Crystal record: GdB2C2 (P4/mbm)

The starting structure is Materials Project mp-1080176.

Method
VASP relaxed the atoms and the lattice in PBE+U, with PBE PAW potentials (B, C, Gd), a 520 eV cutoff, Gaussian smearing of 0.1 eV, U = 6 eV on Gd f and 5×5×7 k-points along the computed cell's own vectors. The spins are collinear and spin–orbit coupling is left out, so no moment has an orbital part. An atom's moment is the part within a sphere round it, so the atoms' moments needn't add up to the cell's. In a test, a search of spin orders like the one below ended with antiparallel spins for three in four known antiferromagnets, and with parallel ones for seven in eight ferromagnets.

Computing times, on virtual CPUs of a shared server
Method | k-points | Work | Runs | Total CPU time
PBE+U (VASP) | 5×5×7 | 1 cell of 10 atoms, relaxed | 6 | 2.4 h
A total includes any relaxation, mostly from another method's geometry, and further runs for band edges, spin states, other properties or references, whose cells and meshes can differ.

The PBE+U formation energy is against the pure elements, each relaxed by the same method, and has no fitted corrections. In a test on known compounds, such values lay typically 0.05 eV per atom from measured enthalpies, and over 0.18 in one case of ten. It doesn't show whether the crystal is stable against other compounds.

Results
Property | Method and value
Net spin moment of the 10-atom cell | PBE+U gives 14.44 μB
Formation energy | PBE+U gives −0.414 eV/atom
Volume | PBE+U gives 10.57 Å³ per atom

In PBE+U the state given has parallel spins, and no gap or one of under 0.1 eV. Its spins started with sizes of 7 μB on Gd. The crystal was first relaxed from a start with parallel spins, and two other patterns of signs were then tried at that geometry. The first state is the one given. The nearest other had antiparallel spins that cancel, and lay within 1 meV per atom of Gd of it, above or below. So small a difference leaves the true order open. The relaxation kept the symmetry of the atoms and their starting spins. Any distortions of under 0.02 Å were then averaged out.

Structure
The crystal is tetragonal, P4/mbm (No. 127), with a = 5.369 Å, c = 3.668 Å. These and the sites are of the conventional cell, and the computed one has 10 atoms.

Element | Site | Position | Spin moment in PBE+U (μB)
B | 4h | 0.3628, 0.1372, 1/2 | 0.00
C | 4h | 0.1614, 0.3386, 1/2 | −0.01
Gd | 2a | 0, 0, 0 | 6.91